Relaxed structures: Pb2SnHgSe4

In Pb2SnHgSe4, every Se atom was replaced by S or Te. Each began in the structure of Pb2SnHgSe4, and the atoms and the lattice relaxed within its symmetry.

Pb2SnHgSe4 (P2/m), unstable to distortion according to a learned potential, relaxed in PBEsol (VASP):
{"group": "P2/m", "cell": {"a": 7.282, "b": 4.217, "c": 7.318, "beta": 109.84}, "sites": [["Hg", "1f", 0, 0.5, 0.5], ["Pb", "1a", 0, 0, 0], ["Pb", "1e", 0.5, 0.5, 0], ["Se", "2m", 0.2403, 0, 0.7344], ["Se", "2n", 0.2517, 0.5, 0.2603], ["Sn", "1g", 0.5, 0, 0.5]]}

Pb2SnHgS4 (P2/m), unstable to distortion according to a learned potential, relaxed in r2SCAN (VASP):
{"group": "P2/m", "cell": {"a": 7.133, "b": 4.11, "c": 7.159, "beta": 110.12}, "sites": [["Hg", "1f", 0, 0.5, 0.5], ["Pb", "1a", 0, 0, 0], ["Pb", "1e", 0.5, 0.5, 0], ["S", "2m", 0.2388, 0, 0.733], ["S", "2n", 0.2541, 0.5, 0.2585], ["Sn", "1g", 0.5, 0, 0.5]]}

Pb2SnHgS4 (P2/m), held on the lattice of Pb2SnHgSe4, relaxed in r2SCAN (VASP):
{"group": "P2/m", "cell": {"a": 7.383, "b": 4.262, "c": 7.412, "beta": 109.96}, "sites": [["Hg", "1f", 0, 0.5, 0.5], ["Pb", "1a", 0, 0, 0], ["Pb", "1e", 0.5, 0.5, 0], ["S", "2m", 0.2367, 0, 0.7321], ["S", "2n", 0.2556, 0.5, 0.255], ["Sn", "1g", 0.5, 0, 0.5]]}

Pb2SnHgS4 (P2/m), held on the lattice of Pb2SnHgSe4, relaxed in PBEsol (VASP):
{"group": "P2/m", "cell": {"a": 7.282, "b": 4.217, "c": 7.318, "beta": 109.85}, "sites": [["Hg", "1f", 0, 0.5, 0.5], ["Pb", "1a", 0, 0, 0], ["Pb", "1e", 0.5, 0.5, 0], ["S", "2m", 0.2383, 0, 0.7332], ["S", "2n", 0.2537, 0.5, 0.2573], ["Sn", "1g", 0.5, 0, 0.5]]}
